Relaxed structures: CdZnTe2

In CdZnTe2, one Te atom in 18 (next to 1 Cd and 3 Zn) was replaced by As, Sb or I. All runs used one cell of 36 atoms, in which the atoms and the lattice relaxed.

CdZnTe2 (P3m1), relaxed in r2SCAN:
{"group": "P3m1", "cell": {"a": 4.461, "c": 7.391}, "sites": [["Cd", "1a", 0, 0, 0.4944], ["Te", "1a", 0, 0, 0.112], ["Te", "1c", "2/3", "1/3", 0.6425], ["Zn", "1c", "2/3", "1/3", 0.0011]]}

CdZnTe2 (P3m1), relaxed in r2SCAN+D4:
{"group": "P3m1", "cell": {"a": 4.44, "c": 7.365}, "sites": [["Cd", "1a", 0, 0, 0.494], ["Te", "1a", 0, 0, 0.1119], ["Te", "1c", "2/3", "1/3", 0.6428], ["Zn", "1c", "2/3", "1/3", 0.0013]]}

As substituting for Te (next to 1 Cd and 3 Zn) in CdZnTe2 (P3m1), 1 in 18, relaxed in r2SCAN:
{"group": "R3m", "cell": {"a": 13.287, "c": 22.135}, "sites": [["As", "3a", 0, 0, 0.0919], ["Cd", "3a", 0, 0, 0.2086], ["Cd", "3a", 0, 0, 0.5541], ["Cd", "3a", 0, 0, 0.8863], ["Cd", "18c", 0.0004, 0.3354, 0.5532], ["Te", "3a", 0, 0, 0.4269], ["Te", "3a", 0, 0, 0.7591], ["Te", "9b", 0.2174, 0.1087, 0.2698], ["Te", "9b", 0.2217, 0.1108, 0.9378], ["Te", "9b", 0.2217, 0.4433, 0.27], ["Te", "18c", 0.0028, 0.3353, 0.7593], ["Zn", "9b", 0.2021, 0.1011, 0.0589], ["Zn", "9b", 0.2215, 0.443, 0.3897], ["Zn", "9b", 0.2219, 0.4439, 0.0566]]}

As substituting for Te (next to 1 Cd and 3 Zn) in CdZnTe2 (P3m1), 1 in 18, relaxed in PBEsol:
{"group": "R3m", "cell": {"a": 13.166, "c": 21.914}, "sites": [["As", "3a", 0, 0, 0.0918], ["Cd", "3a", 0, 0, 0.2088], ["Cd", "3a", 0, 0, 0.5542], ["Cd", "3a", 0, 0, 0.8863], ["Cd", "18c", 0.0004, 0.3356, 0.5532], ["Te", "3a", 0, 0, 0.4269], ["Te", "3a", 0, 0, 0.7591], ["Te", "9b", 0.2171, 0.1085, 0.2698], ["Te", "9b", 0.2216, 0.4432, 0.2698], ["Te", "9b", 0.2218, 0.1109, 0.9377], ["Te", "18c", 0.003, 0.3353, 0.7592], ["Zn", "9b", 0.2031, 0.1016, 0.059], ["Zn", "9b", 0.2215, 0.443, 0.3898], ["Zn", "9b", 0.2219, 0.4438, 0.0568]]}

Sb substituting for Te (next to 1 Cd and 3 Zn) in CdZnTe2 (P3m1), 1 in 18, relaxed in r2SCAN:
{"group": "R3m", "cell": {"a": 13.351, "c": 22.203}, "sites": [["Cd", "3a", 0, 0, 0.216], ["Cd", "3a", 0, 0, 0.554], ["Cd", "3a", 0, 0, 0.8869], ["Cd", "18c", 0.0018, 0.334, 0.8864], ["Sb", "3a", 0, 0, 0.0926], ["Te", "3a", 0, 0, 0.4268], ["Te", "3a", 0, 0, 0.7594], ["Te", "9b", 0.2206, 0.1103, 0.2708], ["Te", "9b", 0.2217, 0.4434, 0.6029], ["Te", "9b", 0.2219, 0.4438, 0.2698], ["Te", "18c", 0.0001, 0.3341, 0.426], ["Zn", "9b", 0.2149, 0.1074, 0.0566], ["Zn", "9b", 0.2218, 0.4437, 0.3894], ["Zn", "9b", 0.2219, 0.4437, 0.057]]}

Sb substituting for Te (next to 1 Cd and 3 Zn) in CdZnTe2 (P3m1), 1 in 18, relaxed in PBEsol:
{"group": "R3m", "cell": {"a": 13.229, "c": 21.977}, "sites": [["Cd", "3a", 0, 0, 0.2206], ["Cd", "3a", 0, 0, 0.5537], ["Cd", "3a", 0, 0, 0.8829], ["Cd", "18c", 0.0018, 0.3339, 0.553], ["Sb", "3a", 0, 0, 0.7592], ["Te", "3a", 0, 0, 0.0933], ["Te", "3a", 0, 0, 0.4261], ["Te", "9b", 0.2205, 0.1102, 0.9374], ["Te", "9b", 0.2217, 0.4434, 0.2695], ["Te", "9b", 0.2219, 0.4437, 0.9363], ["Te", "18c", 0.0001, 0.3343, 0.0926], ["Zn", "9b", 0.2156, 0.1078, 0.7235], ["Zn", "9b", 0.2218, 0.4435, 0.7238], ["Zn", "9b", 0.2219, 0.4437, 0.0563]]}

I substituting for Te (next to 1 Cd and 3 Zn) in CdZnTe2 (P3m1), 1 in 18, relaxed in r2SCAN:
{"group": "R3m", "cell": {"a": 13.538, "c": 22.078}, "sites": [["Cd", "3a", 0, 0, 0.2299], ["Cd", "3a", 0, 0, 0.553], ["Cd", "3a", 0, 0, 0.8879], ["Cd", "18c", 0.0001, 0.3315, 0.5544], ["I", "3a", 0, 0, 0.0931], ["Te", "3a", 0, 0, 0.4244], ["Te", "3a", 0, 0, 0.7596], ["Te", "9b", 0.2206, 0.4413, 0.9347], ["Te", "9b", 0.2208, 0.1104, 0.6026], ["Te", "9b", 0.2222, 0.1111, 0.9359], ["Te", "18c", 0.0008, 0.336, 0.0926], ["Zn", "9b", 0.2105, 0.4211, 0.721], ["Zn", "9b", 0.2213, 0.1106, 0.7233], ["Zn", "9b", 0.2213, 0.1107, 0.3889]]}

I substituting for Te (next to 1 Cd and 3 Zn) in CdZnTe2 (P3m1), 1 in 18, relaxed in PBEsol:
{"group": "R3m", "cell": {"a": 13.408, "c": 21.849}, "sites": [["Cd", "3a", 0, 0, 0.2195], ["Cd", "3a", 0, 0, 0.5544], ["Cd", "3a", 0, 0, 0.8961], ["Cd", "18c", 0.0003, 0.3317, 0.2211], ["I", "3a", 0, 0, 0.759], ["Te", "3a", 0, 0, 0.0911], ["Te", "3a", 0, 0, 0.4261], ["Te", "9b", 0.2207, 0.4413, 0.6012], ["Te", "9b", 0.2208, 0.1104, 0.2691], ["Te", "9b", 0.2219, 0.111, 0.6025], ["Te", "18c", 0.0007, 0.3363, 0.7593], ["Zn", "9b", 0.2122, 0.4243, 0.3885], ["Zn", "9b", 0.2211, 0.1106, 0.3901], ["Zn", "9b", 0.2216, 0.1108, 0.0558]]}

I substituting for Te (next to 1 Cd and 3 Zn) in CdZnTe2 (P3m1), 1 in 18, relaxed in r2SCAN+D4:
{"group": "R3m", "cell": {"a": 13.472, "c": 21.992}, "sites": [["Cd", "3a", 0, 0, 0.2297], ["Cd", "3a", 0, 0, 0.5527], ["Cd", "3a", 0, 0, 0.8877], ["Cd", "18c", 0.0002, 0.3314, 0.5543], ["I", "3a", 0, 0, 0.0928], ["Te", "3a", 0, 0, 0.4243], ["Te", "3a", 0, 0, 0.7595], ["Te", "9b", 0.2206, 0.4412, 0.9347], ["Te", "9b", 0.2207, 0.1104, 0.6028], ["Te", "9b", 0.222, 0.111, 0.9361], ["Te", "18c", 0.0009, 0.3361, 0.0926], ["Zn", "9b", 0.2111, 0.4222, 0.7213], ["Zn", "9b", 0.2213, 0.1107, 0.7234], ["Zn", "9b", 0.2214, 0.1107, 0.3889]]}
